Relaxed structures: Zn2SeTe

The amount of Sb in Zn2SeTe was varied, by putting it in place of one Te atom in cells of 32 and 16 atoms. In each cell the atoms and the lattice relaxed.

Sb substituting for Te in Zn2SeTe (P-4m2), 12.5% Sb, relaxed in PBEsol (GPAW):
{"group": "I-42m", "cell": {"a": 11.686, "c": 11.7}, "sites": [["Sb", "2b", 0, 0, 0.5], ["Se", "16j", 0.0002, 0.2505, 0.249], ["Te", "2a", 0, 0, 0], ["Te", "4c", 0, 0.5, 0], ["Te", "8i", 0.2489, 0.2489, 0.4995], ["Zn", "8i", 0.1216, 0.1216, 0.3661], ["Zn", "8i", 0.1255, 0.1255, 0.8659], ["Zn", "16j", 0.1245, 0.3743, 0.6338]]}

Sb substituting for Te in Zn2SeTe (P-4m2), 25% Sb, relaxed in PBEsol (GPAW):
{"group": "I-4m2", "cell": {"a": 8.136, "c": 12.041}, "sites": [["Sb", "2b", 0, 0, 0.5], ["Se", "8h", 0.2492, 0.2508, 0.75], ["Te", "2a", 0, 0, 0], ["Te", "4f", 0, 0.5, 0.0023], ["Zn", "8i", 0, 0.2429, 0.3641], ["Zn", "8i", 0, 0.2512, 0.8667]]}
